Cd5Zn3S3Se5 (P3m1)

The starting structure is that of CdSe (P6_3mc), with 3/8 of the Se replaced by S and 3/8 of the Cd replaced by Zn in one ordered arrangement.

Structure relaxed by r2SCAN in our DFT code. Relaxed separately: PBEsol (our DFT code) and the machine-learned potential PET-MAD-S 1.6.

Computing times, on virtual CPUs of a shared AMD EPYC server
Method | k-points | One run
r2SCAN (our DFT code) | 7×7×1 | 2 min on 1 CPU
r2SCAN (GPAW) | 7×7×1 | not given
PBEsol (our DFT code) | 7×7×1 | 80 s on 1 CPU
r2SCAN+SOC (our DFT code) | 7×7×1 | 2 min on 4 CPUs
HSE06 (our DFT code) | 3×3×1 | 85 s on 2 CPUs
HSE06 (VASP) | 3×3×1 | not given
PET-MAD-S 1.6 | n/a | under 1 s on 1 CPU
One run is the wall time to compute the 16-atom cell from scratch, at fixed geometry with those k-points, plus any analysis of its bands, orbitals and charges, which differs between methods. Semilocal runs correct the energies, forces and stresses of HSE06 (our DFT code) and HSE06 (VASP) for a coarse k-mesh, and a single run's time leaves them out.

The formation energy's elemental references include the S8 molecule.

data_Cd5Zn3S3Se5
_symmetry_space_group_name_H-M 'P3m1'
_symmetry_Int_Tables_number 156
_cell_length_a 4.114
_cell_length_b 4.114
_cell_length_c 27.487
_cell_angle_alpha 90
_cell_angle_beta 90
_cell_angle_gamma 120
loop_
_atom_site_label
_atom_site_fract_x
_atom_site_fract_y
_atom_site_fract_z
S1 0.3333 0.6667 0.2239
S2 0.3333 0.6667 0.4674
S3 0.3333 0.6667 0.9804
Zn1 0 0 0.2472
Zn2 0 0 0.4907
Zn3 0 0 0.0037
Se1 0 0 0.0927
Se2 0 0 0.3362
Se3 0.3333 0.6667 0.7142
Se4 0 0 0.5797
Se5 0 0 0.8489
Cd1 0.3333 0.6667 0.1317
Cd2 0.3333 0.6667 0.3751
Cd3 0.3333 0.6667 0.6185
Cd4 0 0 0.7533
Cd5 0.3333 0.6667 0.8882

Zn has 3 S at 2.46 and 1 Se at 2.45 Å.

At 0 K, PBEsol finds no imaginary vibration at the zone centre.

Formation energy (eV/atom): r2SCAN gives −0.772, PBEsol gives −0.592, PET-MAD-S 1.6 gives −0.784
Bulk modulus (GPa): PBEsol gives 57, PET-MAD-S 1.6 gives 55
Shear modulus (GPa): PBEsol gives 18, PET-MAD-S 1.6 gives 18